Computed properties of NiAu5Ga2Bi2 (P3m1)

NiAu5Ga2Bi2 was built from CoAu5In2Bi2 (P3m1; itself made from Au3In2 by substitution) by replacing In by Ga, then replacing Co by Ni.

PBEsol: plane-wave DFT (GPAW), gave the structure
PET-OMat-S: machine-learned potential, relaxed for itself

Computing times, on virtual CPUs of a shared Intel Xeon server
Method | k-points | One run
PBEsol (GPAW) | 8×8×3 | 2.1 min on 6 CPUs
r2SCAN (VASP) | 8×8×3 | not given
PET-OMat-S | n/a | under 1 s on 1 CPU
PBEsol+DMFT (w2dynamics) | 8×8×4 | not given
One run is the wall time to compute the 10-atom cell from scratch, at fixed geometry with those k-points, plus any analysis of its bands, orbitals and charges, which differs between methods. DMFT's k-points and times are for primitive cells, which can have fewer atoms, and one run covers its bands and all the iterations of its loop.

A machine-learned potential finds that this structure, once disturbed, distorts and gains at least 8 meV per atom. The properties listed below are for a state with no moment on Ni. The density of states is a broadened average over interpolated bands, and can be 20% or more from the value at the Fermi level itself.

The crystal is trigonal, P3m1 (No. 156), with a = 4.404 Å, c = 12.192 Å. Its sites are Ni 1b (1/3, 2/3, 0.8826); Ga 1a (0, 0, 0.3741), 1b (1/3, 2/3, 0.6666); Au 1b (1/3, 2/3, 0.4046), 1a (0, 0, 0.0811), 1c (2/3, 1/3, 0.9743), 1a (0, 0, 0.6027), 1c (2/3, 1/3, 0.5072); Bi 1b (1/3, 2/3, 0.1711), 1a (0, 0, 0.8356).

Method | Formation energy (eV/atom) | Volume per atom (Å³) | Bulk modulus (GPa) | Density of states at E_F (states/eV per atom)
PBEsol | −0.024 | 20.48 | n/a | 0.40
PET-OMat-S | −0.030 | 22.19 | 59 | n/a

It has no band gap in PBEsol. Dynamical mean-field theory (PBEsol+DMFT in w2dynamics; U = 8.5 eV and J = 0.93 eV on Ni d) describes the paramagnet at 600 K. Such results depend on U and J. The paramagnet is a Fermi liquid. It has a mass enhancement of 1.1 and no large unscreened d moment.

At 0 K, PET-OMat-S finds it unstable, with imaginary vibration in a supercell of 40 atoms (down to 37i cm⁻¹).